Relaxed structures: MgSe

Superlattices of MgSe and MgTe were built with (001) interfaces. Each has n planes of Se and then n of Te, and n was varied. Each stands free: its atoms and lattice relaxed, so the two kinds of layer share one in-plane lattice. The two pure crystals are given unstrained, in the same structure.

MgSe (Fm-3m), relaxed in MS-PBEl (VASP):
{"group": "Fm-3m", "cell": {"a": 5.503}, "sites": [["Mg", "4a", 0, 0, 0], ["Se", "4b", 0, 0, 0.5]]}

Mg2TeSe (P4/mmm), 1 + 1 superlattice, relaxed in r2SCAN (VASP):
{"group": "P4/mmm", "cell": {"a": 4.054, "c": 5.711}, "sites": [["Mg", "1a", 0, 0, 0], ["Mg", "1d", 0.5, 0.5, 0.5], ["Se", "1b", 0, 0, 0.5], ["Te", "1c", 0.5, 0.5, 0]]}

Mg2TeSe (P4/mmm), 1 + 1 superlattice, relaxed in PBEsol (VASP):
{"group": "P4/mmm", "cell": {"a": 4.033, "c": 5.685}, "sites": [["Mg", "1a", 0, 0, 0], ["Mg", "1d", 0.5, 0.5, 0.5], ["Se", "1b", 0, 0, 0.5], ["Te", "1c", 0.5, 0.5, 0]]}

Mg2TeSe (P4/mmm), 1 + 1 superlattice, relaxed in MS-PBEl (VASP):
{"group": "P4/mmm", "cell": {"a": 4.076, "c": 5.746}, "sites": [["Mg", "1a", 0, 0, 0], ["Mg", "1d", 0.5, 0.5, 0.5], ["Se", "1b", 0, 0, 0.5], ["Te", "1c", 0.5, 0.5, 0]]}

Mg2TeSe (P4/nmm), 2 + 2 superlattice, relaxed in r2SCAN (VASP):
{"group": "P4/nmm", "origin": 2, "cell": {"a": 4.057, "c": 11.417}, "sites": [["Mg", "2c", 0.25, 0.25, 0.3545], ["Mg", "2c", 0.25, 0.25, 0.8854], ["Se", "2c", 0.25, 0.25, 0.1175], ["Te", "2c", 0.25, 0.25, 0.6298]]}

Mg2TeSe (P4/nmm), 2 + 2 superlattice, relaxed in PBEsol (VASP):
{"group": "P4/nmm", "origin": 2, "cell": {"a": 4.037, "c": 11.345}, "sites": [["Mg", "2c", 0.25, 0.25, 0.356], ["Mg", "2c", 0.25, 0.25, 0.8844], ["Se", "2c", 0.25, 0.25, 0.1182], ["Te", "2c", 0.25, 0.25, 0.6277]]}

Mg2TeSe (P4/nmm), 2 + 2 superlattice, relaxed in MS-PBEl (VASP):
{"group": "P4/nmm", "origin": 2, "cell": {"a": 4.081, "c": 11.468}, "sites": [["Mg", "2c", 0.25, 0.25, 0.3553], ["Mg", "2c", 0.25, 0.25, 0.885], ["Se", "2c", 0.25, 0.25, 0.1179], ["Te", "2c", 0.25, 0.25, 0.6288]]}

Mg2TeSe (P4/mmm), 3 + 3 superlattice, relaxed in r2SCAN (VASP):
{"group": "P4/mmm", "cell": {"a": 4.06, "c": 17.091}, "sites": [["Mg", "1a", 0, 0, 0], ["Mg", "1d", 0.5, 0.5, 0.5], ["Mg", "2g", 0, 0, 0.317], ["Mg", "2h", 0.5, 0.5, 0.154], ["Se", "1c", 0.5, 0.5, 0], ["Se", "2g", 0, 0, 0.1564], ["Te", "1b", 0, 0, 0.5], ["Te", "2h", 0.5, 0.5, 0.3238]]}

Mg2TeSe (P4/mmm), 3 + 3 superlattice, relaxed in PBEsol (VASP):
{"group": "P4/mmm", "cell": {"a": 4.04, "c": 16.997}, "sites": [["Mg", "1a", 0, 0, 0], ["Mg", "1d", 0.5, 0.5, 0.5], ["Mg", "2g", 0, 0, 0.3185], ["Mg", "2h", 0.5, 0.5, 0.155], ["Se", "1c", 0.5, 0.5, 0], ["Se", "2g", 0, 0, 0.1574], ["Te", "1b", 0, 0, 0.5], ["Te", "2h", 0.5, 0.5, 0.3251]]}

Mg2TeSe (P4/mmm), 3 + 3 superlattice, relaxed in MS-PBEl (VASP):
{"group": "P4/mmm", "cell": {"a": 4.083, "c": 17.172}, "sites": [["Mg", "1a", 0, 0, 0], ["Mg", "1d", 0.5, 0.5, 0.5], ["Mg", "2g", 0, 0, 0.3179], ["Mg", "2h", 0.5, 0.5, 0.1545], ["Se", "1c", 0.5, 0.5, 0], ["Se", "2g", 0, 0, 0.1569], ["Te", "1b", 0, 0, 0.5], ["Te", "2h", 0.5, 0.5, 0.3245]]}

Mg2TeSe (P4/nmm), 4 + 4 superlattice, relaxed in r2SCAN (VASP):
{"group": "P4/nmm", "origin": 2, "cell": {"a": 4.059, "c": 22.801}, "sites": [["Mg", "2c", 0.25, 0.25, 0.0587], ["Mg", "2c", 0.25, 0.25, 0.2946], ["Mg", "2c", 0.25, 0.25, 0.563], ["Mg", "2c", 0.25, 0.25, 0.8261], ["Se", "2c", 0.25, 0.25, 0.1754], ["Se", "2c", 0.25, 0.25, 0.942], ["Te", "2c", 0.25, 0.25, 0.4321], ["Te", "2c", 0.25, 0.25, 0.6984]]}

Mg2TeSe (P4/nmm), 4 + 4 superlattice, relaxed in PBEsol (VASP):
{"group": "P4/nmm", "origin": 2, "cell": {"a": 4.038, "c": 22.672}, "sites": [["Mg", "2c", 0.25, 0.25, 0.0591], ["Mg", "2c", 0.25, 0.25, 0.2958], ["Mg", "2c", 0.25, 0.25, 0.5623], ["Mg", "2c", 0.25, 0.25, 0.8249], ["Se", "2c", 0.25, 0.25, 0.1765], ["Se", "2c", 0.25, 0.25, 0.9417], ["Te", "2c", 0.25, 0.25, 0.4317], ["Te", "2c", 0.25, 0.25, 0.6968]]}

Mg2TeSe (P4/nmm), 4 + 4 superlattice, relaxed in MS-PBEl (VASP):
{"group": "P4/nmm", "origin": 2, "cell": {"a": 4.082, "c": 22.907}, "sites": [["Mg", "2c", 0.25, 0.25, 0.059], ["Mg", "2c", 0.25, 0.25, 0.2954], ["Mg", "2c", 0.25, 0.25, 0.5628], ["Mg", "2c", 0.25, 0.25, 0.8255], ["Se", "2c", 0.25, 0.25, 0.176], ["Se", "2c", 0.25, 0.25, 0.9418], ["Te", "2c", 0.25, 0.25, 0.432], ["Te", "2c", 0.25, 0.25, 0.6976]]}

MgTe (Fm-3m), relaxed in MS-PBEl (VASP):
{"group": "Fm-3m", "cell": {"a": 5.97}, "sites": [["Mg", "4a", 0, 0, 0], ["Te", "4b", 0, 0, 0.5]]}
